Relaxed structures: NaReO4

Biaxial strain was applied to NaReO4 in the (001) plane. Positive strain is tensile. Indices refer to the conventional cell of the ordered crystal (I41/a). The atoms and the rest of the lattice relaxed, so that the only stress is the imposed one.

NaReO4 (I41/a), relaxed in PBEsol (VASP):
{"group": "I4_1/a", "origin": 2, "cell": {"a": 5.383, "c": 11.548}, "sites": [["Na", "4a", 0, 0.25, 0.125], ["O", "16f", 0.1359, 0.0186, 0.7108], ["Re", "4b", 0, 0.25, 0.625]]}

NaReO4 (I41/a), relaxed in WC (SIESTA):
{"group": "I4_1/a", "origin": 2, "cell": {"a": 5.346, "c": 11.533}, "sites": [["Na", "4a", 0, 0.25, 0.125], ["O", "16f", 0.1382, 0.0186, 0.7104], ["Re", "4b", 0, 0.25, 0.625]]}

NaReO4 (I41/a), +1.2% biaxial strain in the (001) plane, relaxed in PBEsol (VASP):
{"group": "I4_1/a", "origin": 2, "cell": {"a": 5.448, "c": 11.431}, "sites": [["Na", "4a", 0, 0.25, 0.125], ["O", "16f", 0.1325, 0.0206, 0.7118], ["Re", "4b", 0, 0.25, 0.625]]}

NaReO4 (I41/a), +1.2% biaxial strain in the (001) plane, relaxed in WC (SIESTA):
{"group": "I4_1/a", "origin": 2, "cell": {"a": 5.41, "c": 11.418}, "sites": [["Na", "4a", 0, 0.25, 0.125], ["O", "16f", 0.1356, 0.0209, 0.7114], ["Re", "4b", 0, 0.25, 0.625]]}

NaReO4 (I41/a), +2.4% biaxial strain in the (001) plane, relaxed in PBEsol (VASP):
{"group": "I4_1/a", "origin": 2, "cell": {"a": 5.512, "c": 11.324}, "sites": [["Na", "4a", 0, 0.25, 0.125], ["O", "16f", 0.1291, 0.0226, 0.7129], ["Re", "4b", 0, 0.25, 0.625]]}

NaReO4 (I41/a), +2.4% biaxial strain in the (001) plane, relaxed in WC (SIESTA):
{"group": "I4_1/a", "origin": 2, "cell": {"a": 5.474, "c": 11.311}, "sites": [["Na", "4a", 0, 0.25, 0.125], ["O", "16f", 0.1328, 0.0231, 0.7124], ["Re", "4b", 0, 0.25, 0.625]]}

NaReO4 (I41/a), +3.6% biaxial strain in the (001) plane, relaxed in PBEsol (VASP):
{"group": "I4_1/a", "origin": 2, "cell": {"a": 5.577, "c": 11.222}, "sites": [["Na", "4a", 0, 0.25, 0.125], ["O", "16f", 0.1254, 0.0244, 0.7139], ["Re", "4b", 0, 0.25, 0.625]]}

NaReO4 (I41/a), +3.6% biaxial strain in the (001) plane, relaxed in WC (SIESTA):
{"group": "I4_1/a", "origin": 2, "cell": {"a": 5.539, "c": 11.208}, "sites": [["Na", "4a", 0, 0.25, 0.125], ["O", "16f", 0.1297, 0.0251, 0.7134], ["Re", "4b", 0, 0.25, 0.625]]}

NaReO4 (I41/a), +3.6% biaxial strain in the (001) plane, other dimensions held, relaxed in PBEsol (VASP):
{"group": "I4_1/a", "origin": 2, "cell": {"a": 5.577, "c": 11.546}, "sites": [["Na", "4a", 0, 0.25, 0.125], ["O", "16f", 0.1244, 0.0237, 0.7114], ["Re", "4b", 0, 0.25, 0.625]]}

NaReO4 (I41/a), +3.6% biaxial strain in the (001) plane, other dimensions held, relaxed in WC (SIESTA):
{"group": "I4_1/a", "origin": 2, "cell": {"a": 5.539, "c": 11.532}, "sites": [["Na", "4a", 0, 0.25, 0.125], ["O", "16f", 0.1285, 0.0244, 0.7109], ["Re", "4b", 0, 0.25, 0.625]]}
